SrMgZnGe2 (I-4m2)

The starting structure is a calculated one from the Alexandria database (agm005016605).

Our DFT code relaxed the cell in r2SCAN, with our DFT code's soft PAW datasets, plane waves to 500 eV, Gaussian smearing of 0.1 eV. That geometry also served for SG4 (VASP). A copy was also relaxed with PBEsol (our DFT code) and the machine-learned potential PET-MAD-S 1.6.

Computing times, on virtual CPUs of a shared AMD EPYC server
Method | k-points | One run
r2SCAN (our DFT code) | 9×9×9 | 63 s on 1 CPU
r2SCAN (VASP) | 9×9×9 | not given
PBEsol (our DFT code) | 9×9×9 | 35 s on 1 CPU
SG4 (VASP) | 9×9×9 | not given
r2SCAN+SOC (our DFT code) | 9×9×9 | 1.7 min on 1 CPU
HSE06 (our DFT code) | 9×9×9 | 59 s on 8 CPUs
PET-MAD-S 1.6 | n/a | under 1 s on 1 CPU
One run is the wall time to compute the 5-atom cell from scratch, at fixed geometry with those k-points, plus any analysis of its bands, orbitals and charges, which differs between methods.

SG4 is a GGA for solids, built on the semiclassical atom's expansion to fourth order. The density of states is a broadened average over interpolated bands, and can be 20% or more from the value at the Fermi level itself.

Tetragonal, I-4m2 (No. 119), with a = 4.417 Å, c = 11.110 Å
Mg 2d (1/2, 0, 1/4)
Zn 2c (0, 1/2, 1/4)
Ge 4e (0, 0, 0.3846)
Sr 2a (0, 0, 0)

Formation energy (eV/atom): r2SCAN gives −0.473, PBEsol gives −0.434, PET-MAD-S 1.6 gives −0.498
Volume per atom (Å³): r2SCAN gives 21.68, PBEsol gives 21.28, PET-MAD-S 1.6 gives 21.68
Bulk modulus (GPa): PBEsol gives 55, PET-MAD-S 1.6 gives 53
Density of states at E_F (states/eV per atom): r2SCAN gives 0.25, PBEsol gives 0.36, SG4 gives 0.34
Shear modulus (GPa): PBEsol gives 29, PET-MAD-S 1.6 gives 36
Debye temperature from elasticity (K): PBEsol gives 288, PET-MAD-S 1.6 gives 319
Highest phonon at Γ (cm⁻¹): PBEsol gives 277, PET-MAD-S 1.6 gives 280

It has no band gap in r2SCAN. It has none in HSE06 either.

At 0 K, PBEsol finds no imaginary vibration at the zone centre.